Computed properties of MoCu2Rh (P-6m2)

MoCu2Rh was derived from MoRu2Rh (P-6m2; itself made from Ru by substitution) by replacing Ru by Cu.

We optimised the atoms and lattice with plane-wave PBEsol in our DFT code, keeping the symmetry. For comparison we relaxed it with the machine-learned potential MACE-MPA-0.

Computing times, on virtual CPUs of a shared Intel Xeon (Granite Rapids) server
Method | k-points | One run
PBEsol (our DFT code) | 15×15×4 | 40 s on 1 CPU
r2SCAN (our DFT code) | 15×15×4 | 25 s on 1 CPU
MACE-MPA-0 | n/a | under 1 s on 1 CPU
One run is the wall time to compute the 4-atom cell from scratch, at fixed geometry with those k-points, plus any analysis of its bands, orbitals and charges, which differs between methods.

PBEsol: This metal's shear constants change too much with the k-mesh or smearing to give. The plasma energy is the unscreened one, from the bands' slopes on the Fermi surface, which was sampled on a fine grid of its own, and not on the k-mesh. It is not the plasmon's energy, which is shifted by transitions between bands. Among metals that have been measured, Drude fits to optical data mostly come within 10% of such values for simple and noble metals. They are up to about 40% lower for transition metals and their compounds, and lower still for strongly correlated ones. The mean over directions is a root mean square, and can be far from the value in any one direction: here the values in the basal plane and along c differ by a factor of up to 1.7. The product ρλ of resistivity and mean free path follows from the Fermi surface alone, which was sampled on a fine grid of its own, and not on the k-mesh. It assumes one mean free path λ for all electrons, and gives neither ρ nor λ by itself. The smaller it is, the less resistivity a thin film's or wire's surfaces add. As a guide to real films it is rough: among metals that have been measured, fits to resistivity against thickness match it for some, and are larger for most, at times tenfold. The mean over directions is a harmonic one, and can be far from the value in any one direction: here the values in the basal plane and along c differ by a factor of up to 2.7.

The crystal is hexagonal (P-6m2). Its primitive cell in extended XYZ format, in Å:
4
Lattice="2.6452 0 0 -1.3226 2.2908 0 0 0 8.6798" pbc="T T T"
Mo 0 0 4.34
Cu 0 1.527 2.132
Cu 0 1.527 6.548
Rh 0 0 0

Formation energy (eV/atom): PBEsol gives 0.208, MACE-MPA-0 gives 0.188
Volume per atom (Å³): PBEsol gives 13.15, MACE-MPA-0 gives 13.57
Drude plasma energy (mean over directions), in eV: PBEsol gives 6.79
Resistivity times mean free path, ρλ (mean over directions), in 10⁻¹⁶ Ω m²: PBEsol gives 6.82

It has no band gap in PBEsol, and the states at the Fermi level are mainly Rh d and Mo d.

At 0 K, PBEsol in the program VASP finds no imaginary vibration at the zone centre. In PBEsol it is unstable against its elements.